Relaxed structures: In4NPAs2

In In4NPAs2, every In atom was replaced by Al or Ga. Each began in the structure of In4NPAs2, and the atoms and the lattice relaxed within its symmetry.

In4NPAs2 (I-4), relaxed in PBEsol:
{"group": "I-4", "cell": {"a": 5.776, "c": 11.347}, "sites": [["As", "2a", 0, 0, 0], ["As", "2d", 0, 0.5, 0.75], ["In", "8g", 0.2109, 0.222, 0.3853], ["N", "2b", 0, 0, 0.5], ["P", "2c", 0, 0.5, 0.25]]}

Al4NPAs2 (I-4), relaxed in PBEsol:
{"group": "I-4", "cell": {"a": 5.31, "c": 10.377}, "sites": [["Al", "8g", 0.2023, 0.2141, 0.3883], ["As", "2a", 0, 0, 0], ["As", "2d", 0, 0.5, 0.75], ["N", "2b", 0, 0, 0.5], ["P", "2c", 0, 0.5, 0.25]]}

Ga4NPAs2 (I-4), relaxed in r2SCAN:
{"group": "I-4", "cell": {"a": 5.334, "c": 10.497}, "sites": [["As", "2a", 0, 0, 0], ["As", "2d", 0, 0.5, 0.75], ["Ga", "8g", 0.2069, 0.2185, 0.3857], ["N", "2b", 0, 0, 0.5], ["P", "2c", 0, 0.5, 0.25]]}
